Triclinic SiGe3As4O2 from first principles

This crystal was derived from Si2N2O (Cmc21) by replacing 75% of the Si by Ge in an ordered pattern, then replacing N by As.

PBEsol: plane-wave DFT (VASP), gave the structure
HSE06@PBE: hybrid DFT (GPAW), at the PBEsol geometry
MACE-MPA-0: machine-learned potential, relaxed for itself

Computing times, on virtual CPUs of a shared server
Method | k-points | One run
PBEsol (VASP) | 4×4×4 | not given
r2SCAN (VASP) | 4×4×4 | not given
HSE06@PBE (GPAW) | 2×3×3 | 1.9 min on 2 CPUs
MACE-MPA-0 | n/a | under 1 s on 1 CPU
One run is the wall time to compute the 10-atom cell from scratch, at fixed geometry with those k-points, plus any analysis of its bands, orbitals and charges, which differs between methods.

An atom moved by 0.9 Å as the cell relaxed, so its bonds may not be those that it was built with. The HSE06@PBE k-mesh misses a band edge, which was reached by a step of 0.49 eV along the PBEsol bands. In PBEsol, the conduction edge lies off the points of symmetry and was only roughly located, which at times puts the electron mass 10% or more off.

The crystal is triclinic (P1). Its primitive cell in POSCAR format:
SiGe3As4O2
1.0
-0.0041 0.0035 6.132
5.2472 -3.1191 -0.0052
5.331 3.2547 -0.0001
As O Ge Si
4 2 3 1
Direct
0.6615 0.9209 0.3581
0.1588 0.0582 0.6523
0.1584 0.3578 0.9415
0.6415 0.6521 0.0599
0.1682 0.7342 0.2452
0.6656 0.2753 0.7339
0.2619 0.983 0.3135
0.7563 0.0179 0.6868
0.7598 0.3078 0.9934
0.2533 0.6926 0.0153

Property | Method and value
Band gap (eV) | PBEsol gives 0.49, HSE06@PBE gives 1.08
Formation energy (eV/atom) | PBEsol gives −0.456, MACE-MPA-0 gives −0.511
Volume per atom (Å³) | PBEsol gives 20.67, MACE-MPA-0 gives 22.12
Bulk modulus (GPa) | MACE-MPA-0 gives 28
Harmonic-mean electron mass (m_e) | PBEsol gives 0.278

In PBEsol the gap is indirect; the conduction edge is mainly As p and Ge s.

At 0 K, MACE-MPA-0 finds no imaginary vibration in a supercell of 80 atoms.